Relaxed structures: ZnGeP2

In ZnGeP2, one Ge atom in 10 was replaced by Be, Rh or W. All runs used one cell of 40 atoms, in which the atoms and the lattice relaxed.

Be substituting for Ge in ZnGeP2 (I-42d), 1 in 10, relaxed in r2SCAN (our DFT code):
{"group": "I-4", "cell": {"a": 12.089, "c": 10.731}, "sites": [["Be", "2c", 0, 0.5, 0.25], ["Ge", "2a", 0, 0, 0], ["Ge", "8g", 0.0997, 0.7999, 0.7493], ["Ge", "8g", 0.102, 0.3043, 0.497], ["P", "8g", 0.0478, 0.639, 0.1321], ["P", "8g", 0.0492, 0.651, 0.6235], ["P", "8g", 0.0502, 0.1496, 0.8749], ["P", "8g", 0.051, 0.1516, 0.3753], ["P", "8g", 0.2489, 0.7498, 0.8746], ["Zn", "2b", 0, 0, 0.5], ["Zn", "2d", 0, 0.5, 0.75], ["Zn", "8g", 0.096, 0.3005, 0.0037], ["Zn", "8g", 0.0985, 0.7957, 0.2471]]}

Be substituting for Ge in ZnGeP2 (I-42d), 1 in 10, relaxed in PBEsol (our DFT code):
{"group": "I-4", "cell": {"a": 12.029, "c": 10.713}, "sites": [["Be", "2c", 0, 0.5, 0.25], ["Ge", "2a", 0, 0, 0], ["Ge", "8g", 0.0996, 0.7999, 0.7493], ["Ge", "8g", 0.1021, 0.3047, 0.4967], ["P", "8g", 0.0469, 0.6389, 0.1334], ["P", "8g", 0.0498, 0.6499, 0.6232], ["P", "8g", 0.0499, 0.1512, 0.3753], ["P", "8g", 0.0513, 0.1502, 0.875], ["P", "8g", 0.2499, 0.2499, 0.1252], ["Zn", "2b", 0, 0, 0.5], ["Zn", "2d", 0, 0.5, 0.75], ["Zn", "8g", 0.0957, 0.3005, 0.0041], ["Zn", "8g", 0.0985, 0.7956, 0.2469]]}

Be substituting for Ge in ZnGeP2 (I-42d), 1 in 10, relaxed in r2SCAN+rVV10 (our DFT code):
{"group": "I-4", "cell": {"a": 12.049, "c": 10.701}, "sites": [["Be", "2c", 0, 0.5, 0.25], ["Ge", "2a", 0, 0, 0], ["Ge", "8g", 0.0997, 0.7999, 0.7493], ["Ge", "8g", 0.1021, 0.3043, 0.497], ["P", "8g", 0.0476, 0.6391, 0.1322], ["P", "8g", 0.0493, 0.6508, 0.6235], ["P", "8g", 0.0504, 0.1497, 0.8749], ["P", "8g", 0.0508, 0.1516, 0.3753], ["P", "8g", 0.2491, 0.7499, 0.8746], ["Zn", "2b", 0, 0, 0.5], ["Zn", "2d", 0, 0.5, 0.75], ["Zn", "8g", 0.096, 0.3005, 0.0037], ["Zn", "8g", 0.0985, 0.7957, 0.2471]]}

Be substituting for Ge in ZnGeP2 (I-42d), 1 in 10, relaxed in HSE06 (our DFT code):
{"group": "I-4", "cell": {"a": 12.169, "c": 10.708}, "sites": [["Be", "2c", 0, 0.5, 0.25], ["Ge", "2a", 0, 0, 0], ["Ge", "8g", 0.0998, 0.7998, 0.7494], ["Ge", "8g", 0.1018, 0.304, 0.4967], ["P", "8g", 0.0485, 0.1491, 0.875], ["P", "8g", 0.0486, 0.6522, 0.6233], ["P", "8g", 0.0487, 0.6379, 0.1326], ["P", "8g", 0.0522, 0.152, 0.3751], ["P", "8g", 0.2478, 0.7491, 0.8747], ["Zn", "2b", 0, 0, 0.5], ["Zn", "2d", 0, 0.5, 0.75], ["Zn", "8g", 0.0958, 0.3007, 0.0043], ["Zn", "8g", 0.0986, 0.7959, 0.2464]]}

Rh substituting for Ge in ZnGeP2 (I-42d), 1 in 10, spin-polarized, relaxed in r2SCAN (our DFT code):
{"group": "I-4", "cell": {"a": 12.108, "c": 10.803}, "sites": [["Ge", "2a", 0, 0, 0], ["Ge", "8g", 0.0995, 0.8016, 0.7498], ["Ge", "8g", 0.1011, 0.3006, 0.5024], ["P", "8g", 0.0482, 0.6416, 0.1231], ["P", "8g", 0.0492, 0.6525, 0.6263], ["P", "8g", 0.0506, 0.1519, 0.3756], ["P", "8g", 0.0507, 0.1482, 0.8746], ["P", "8g", 0.2487, 0.2491, 0.1266], ["Rh", "2c", 0, 0.5, 0.25], ["Zn", "2b", 0, 0, 0.5], ["Zn", "2d", 0, 0.5, 0.75], ["Zn", "8g", 0.0978, 0.7947, 0.2481], ["Zn", "8g", 0.1004, 0.3003, 0.9983]]}

Rh substituting for Ge in ZnGeP2 (I-42d), 1 in 10, spin-polarized, relaxed in PBEsol (our DFT code) (doubtful):
{"group": "I-4", "cell": {"a": 12.068, "c": 10.751}, "sites": [["Ge", "2a", 0, 0, 0], ["Ge", "8g", 0.0997, 0.801, 0.7495], ["Ge", "8g", 0.1015, 0.301, 0.5013], ["P", "8g", 0.0476, 0.6424, 0.1257], ["P", "8g", 0.0495, 0.6511, 0.6254], ["P", "8g", 0.0498, 0.1513, 0.3754], ["P", "8g", 0.0511, 0.1492, 0.875], ["P", "8g", 0.2486, 0.2503, 0.1268], ["Rh", "2c", 0, 0.5, 0.25], ["Zn", "2b", 0, 0, 0.5], ["Zn", "2d", 0, 0.5, 0.75], ["Zn", "8g", 0.098, 0.7959, 0.2477], ["Zn", "8g", 0.1001, 0.3004, 0.9996]]}

Rh substituting for Ge in ZnGeP2 (I-42d), 1 in 10, spin-polarized, relaxed in r2SCAN+rVV10 (our DFT code):
{"group": "I-4", "cell": {"a": 12.066, "c": 10.774}, "sites": [["Ge", "2a", 0, 0, 0], ["Ge", "8g", 0.0995, 0.8018, 0.7498], ["Ge", "8g", 0.1012, 0.3005, 0.5026], ["P", "8g", 0.0481, 0.6416, 0.1227], ["P", "8g", 0.0492, 0.6524, 0.6264], ["P", "8g", 0.0504, 0.1519, 0.3756], ["P", "8g", 0.051, 0.1482, 0.8744], ["P", "8g", 0.2485, 0.2493, 0.1267], ["Rh", "2c", 0, 0.5, 0.25], ["Zn", "2b", 0, 0, 0.5], ["Zn", "2d", 0, 0.5, 0.75], ["Zn", "8g", 0.0977, 0.7942, 0.2479], ["Zn", "8g", 0.1004, 0.3002, 0.9981]]}

Rh substituting for Ge in ZnGeP2 (I-42d), 1 in 10, spin-polarized, relaxed in HSE06 (our DFT code):
{"group": "I-4", "cell": {"a": 12.157, "c": 10.84}, "sites": [["Ge", "2a", 0, 0, 0], ["Ge", "8g", 0.0992, 0.8023, 0.7503], ["Ge", "8g", 0.1006, 0.3002, 0.5031], ["P", "8g", 0.0485, 0.6393, 0.1214], ["P", "8g", 0.0486, 0.6543, 0.6271], ["P", "8g", 0.05, 0.147, 0.8744], ["P", "8g", 0.0517, 0.1528, 0.3757], ["P", "8g", 0.2475, 0.751, 0.8738], ["Rh", "2c", 0, 0.5, 0.25], ["Zn", "2b", 0, 0, 0.5], ["Zn", "2d", 0, 0.5, 0.75], ["Zn", "8g", 0.0977, 0.7934, 0.2485], ["Zn", "8g", 0.1008, 0.3003, 0.9971]]}

W substituting for Ge in ZnGeP2 (I-42d), 1 in 10, relaxed in r2SCAN (our DFT code):
{"group": "I-4", "cell": {"a": 12.164, "c": 10.799}, "sites": [["Ge", "2a", 0, 0, 0], ["Ge", "8g", 0.0999, 0.8001, 0.7489], ["Ge", "8g", 0.1029, 0.2976, 0.5036], ["P", "8g", 0.0483, 0.6521, 0.6252], ["P", "8g", 0.0489, 0.149, 0.875], ["P", "8g", 0.0518, 0.6444, 0.1232], ["P", "8g", 0.0522, 0.1503, 0.3762], ["P", "8g", 0.2487, 0.2507, 0.1291], ["W", "2c", 0, 0.5, 0.25], ["Zn", "2b", 0, 0, 0.5], ["Zn", "2d", 0, 0.5, 0.75], ["Zn", "8g", 0.0966, 0.8001, 0.2497], ["Zn", "8g", 0.1007, 0.3, 0.9992]]}

W substituting for Ge in ZnGeP2 (I-42d), 1 in 10, relaxed in PBEsol (our DFT code):
{"group": "I-4", "cell": {"a": 12.112, "c": 10.767}, "sites": [["Ge", "2a", 0, 0, 0], ["Ge", "8g", 0.0999, 0.7999, 0.7486], ["Ge", "8g", 0.1032, 0.2977, 0.5034], ["P", "8g", 0.0488, 0.6508, 0.6248], ["P", "8g", 0.0497, 0.1499, 0.8753], ["P", "8g", 0.0513, 0.6451, 0.1243], ["P", "8g", 0.0513, 0.1497, 0.3762], ["P", "8g", 0.2481, 0.7483, 0.3704], ["W", "2c", 0, 0.5, 0.25], ["Zn", "2b", 0, 0, 0.5], ["Zn", "2d", 0, 0.5, 0.75], ["Zn", "8g", 0.0964, 0.8005, 0.2493], ["Zn", "8g", 0.1007, 0.3001, 0.9998]]}

W substituting for Ge in ZnGeP2 (I-42d), 1 in 10, relaxed in SG4 (VASP):
{"group": "I-4", "cell": {"a": 12.088, "c": 10.739}, "sites": [["Ge", "2a", 0, 0, 0], ["Ge", "8g", 0.0998, 0.7999, 0.7486], ["Ge", "8g", 0.1034, 0.2973, 0.5039], ["P", "8g", 0.0485, 0.6513, 0.6247], ["P", "8g", 0.0494, 0.1496, 0.8752], ["P", "8g", 0.0518, 0.15, 0.3763], ["P", "8g", 0.0519, 0.6448, 0.1236], ["P", "8g", 0.2483, 0.2517, 0.1301], ["W", "2c", 0, 0.5, 0.25], ["Zn", "2b", 0, 0, 0.5], ["Zn", "2d", 0, 0.5, 0.75], ["Zn", "8g", 0.096, 0.8002, 0.2491], ["Zn", "8g", 0.1007, 0.3001, 0.9997]]}

W substituting for Ge in ZnGeP2 (I-42d), 1 in 10, relaxed in r2SCAN+rVV10 (our DFT code):
{"group": "I-4", "cell": {"a": 12.123, "c": 10.769}, "sites": [["Ge", "2a", 0, 0, 0], ["Ge", "8g", 0.0998, 0.8002, 0.7489], ["Ge", "8g", 0.1031, 0.2975, 0.5038], ["P", "8g", 0.0484, 0.6519, 0.6251], ["P", "8g", 0.0491, 0.1491, 0.875], ["P", "8g", 0.0518, 0.6446, 0.1229], ["P", "8g", 0.0521, 0.1502, 0.3762], ["P", "8g", 0.2485, 0.251, 0.1293], ["W", "2c", 0, 0.5, 0.25], ["Zn", "2b", 0, 0, 0.5], ["Zn", "2d", 0, 0.5, 0.75], ["Zn", "8g", 0.0964, 0.7999, 0.2495], ["Zn", "8g", 0.1007, 0.3, 0.9991]]}

W substituting for Ge in ZnGeP2 (I-42d), 1 in 10, relaxed in HSE06 (our DFT code):
{"group": "I-4", "cell": {"a": 12.225, "c": 10.813}, "sites": [["Ge", "2a", 0, 0, 0], ["Ge", "8g", 0.0999, 0.8001, 0.7491], ["Ge", "8g", 0.1026, 0.2974, 0.5037], ["P", "8g", 0.0476, 0.1483, 0.875], ["P", "8g", 0.0478, 0.6534, 0.6253], ["P", "8g", 0.0529, 0.6428, 0.1227], ["P", "8g", 0.0536, 0.1509, 0.3762], ["P", "8g", 0.2494, 0.2495, 0.129], ["W", "2c", 0, 0.5, 0.25], ["Zn", "2b", 0, 0, 0.5], ["Zn", "2d", 0, 0.5, 0.75], ["Zn", "8g", 0.0964, 0.8, 0.2498], ["Zn", "8g", 0.1007, 0.2999, 0.9992]]}
